K6BrCl3F2 (Amm2)

This crystal was modelled from AgF (Fm-3m) by replacing 66.7% of the F by Cl in an ordered pattern, then replacing Ag by Na, then replacing 25% of the Cl by Br in an ordered pattern, then replacing Na by K.

How was it computed?
The geometry is from PBEsol (VASP, 520 eV cutoff) under symmetry constraints. Single-point runs followed with the hybrid HSE06@PBE (GPAW). Values from the machine-learned potential SevenNet-0 follow a separate relaxation.

Computing times, on virtual CPUs of a shared server
Method | k-points | One run
PBEsol (VASP) | 3×4×3 | not given
HSE06@PBE (GPAW) | 2×2×2 | 2.1 min on 4 CPUs
SevenNet-0 | n/a | under 1 s on 1 CPU
One run is the wall time to compute the 12-atom cell from scratch, at fixed geometry with those k-points, plus any analysis of its bands, orbitals and charges, which differs between methods.

A machine-learned potential finds that this structure, once disturbed, distorts and gains at least 15 meV per atom. The formation energy's elemental references include the Br2 molecule.

Where are the atoms?
The crystal is orthorhombic (Amm2). Its primitive cell in POSCAR format:
K6BrCl3F2
1.0
0 -6.1276 0
0 0 -6.1261
8.9129 -3.0638 0
Br Cl F K
1 3 2 6
Direct
0.8385 0 0.323
0.3328 0.5 0.3344
0.4988 0 0.0025
0.9998 0.5 0.0005
0.6654 0.5 0.6692
0.1675 0 0.665
0.0192 0 0.9617
0.5112 0.5 0.9775
0.8176 0.5 0.3647
0.3185 0 0.3629
0.6644 0 0.6713
0.1664 0.5 0.6672

What is known of its stability?
At 0 K, SevenNet-0 finds it unstable, with imaginary vibration at the zone centre (down to 82i cm⁻¹).

What does the calculation predict?
Method | Band gap (eV) | Formation energy (eV/atom) | Volume per atom (Å³) | Harmonic-mean electron mass (m_e)
PBEsol | 4.70 | −2.136 | 27.88 | 0.481
HSE06@PBE | 6.02 | n/a | n/a | n/a
SevenNet-0 | n/a | −2.171 | 29.64 | n/a

In PBEsol the gap is direct; the valence edge is mainly Br p and Cl p.